Relaxed structures: CdZn2O3

In CdZn2O3, one O atom in 18 (next to 4 Zn) was replaced by N, S or Cl. All runs used one cell of 36 atoms, in which the atoms and the lattice relaxed.

N substituting for O (next to 4 Zn) in CdZn2O3 (P63mc), 1 in 18, spin-polarized, relaxed in PBEsol (VASP):
{"group": "P31m", "cell": {"a": 5.748, "c": 16.591}, "sites": [["Cd", "1a", 0, 0, 0.3358], ["Cd", "2b", "1/3", "2/3", 0.3384], ["Cd", "3c", 0, 0.3338, 0.8377], ["N", "1a", 0, 0, 0.1261], ["O", "1a", 0, 0, 0.4689], ["O", "1a", 0, 0, 0.7786], ["O", "2b", "1/3", "2/3", 0.1264], ["O", "2b", "1/3", "2/3", 0.4706], ["O", "2b", "1/3", "2/3", 0.7781], ["O", "3c", 0, 0.3329, 0.6248], ["O", "3c", 0, 0.3344, 0.9698], ["O", "3c", 0, 0.3366, 0.2788], ["Zn", "1a", 0, 0, 0.0096], ["Zn", "1a", 0, 0, 0.6619], ["Zn", "2b", "1/3", "2/3", 0.0074], ["Zn", "2b", "1/3", "2/3", 0.6613], ["Zn", "3c", 0, 0.3252, 0.161], ["Zn", "3c", 0, 0.3322, 0.5067]]}

S substituting for O (next to 4 Zn) in CdZn2O3 (P63mc), 1 in 18, relaxed in PBEsol (VASP):
{"group": "P31m", "cell": {"a": 5.82, "c": 16.65}, "sites": [["Cd", "1a", 0, 0, 0.3285], ["Cd", "2b", "1/3", "2/3", 0.3466], ["Cd", "3c", 0, 0.3382, 0.833], ["O", "1a", 0, 0, 0.4657], ["O", "1a", 0, 0, 0.7798], ["O", "2b", "1/3", "2/3", 0.1236], ["O", "2b", "1/3", "2/3", 0.4772], ["O", "2b", "1/3", "2/3", 0.7752], ["O", "3c", 0, 0.33, 0.6256], ["O", "3c", 0, 0.3387, 0.9654], ["O", "3c", 0, 0.3497, 0.2846], ["S", "1a", 0, 0, 0.129], ["Zn", "1a", 0, 0, 0.6629], ["Zn", "1a", 0, 0, 0.9933], ["Zn", "2b", "1/3", "2/3", 0.0041], ["Zn", "2b", "1/3", "2/3", 0.6584], ["Zn", "3c", 0, 0.3256, 0.5078], ["Zn", "3c", 0, 0.3764, 0.1677]]}

Cl substituting for O (next to 4 Zn) in CdZn2O3 (P63mc), 1 in 18, relaxed in PBEsol (VASP):
{"group": "P31m", "cell": {"a": 5.819, "c": 16.742}, "sites": [["Cd", "1a", 0, 0, 0.6646], ["Cd", "2b", "1/3", "2/3", 0.6526], ["Cd", "3c", 0, 0.3384, 0.1681], ["Cl", "1a", 0, 0, 0.8735], ["O", "1a", 0, 0, 0.2202], ["O", "1a", 0, 0, 0.5316], ["O", "2b", "1/3", "2/3", 0.2246], ["O", "2b", "1/3", "2/3", 0.5232], ["O", "2b", "1/3", "2/3", 0.878], ["O", "3c", 0, 0.3306, 0.3736], ["O", "3c", 0, 0.3369, 0.0329], ["O", "3c", 0, 0.3446, 0.7172], ["Zn", "1a", 0, 0, 0.0181], ["Zn", "1a", 0, 0, 0.3373], ["Zn", "2b", "1/3", "2/3", 0.3413], ["Zn", "2b", "1/3", "2/3", 0.9995], ["Zn", "3c", 0, 0.3278, 0.491], ["Zn", "3c", 0, 0.4026, 0.8287]]}
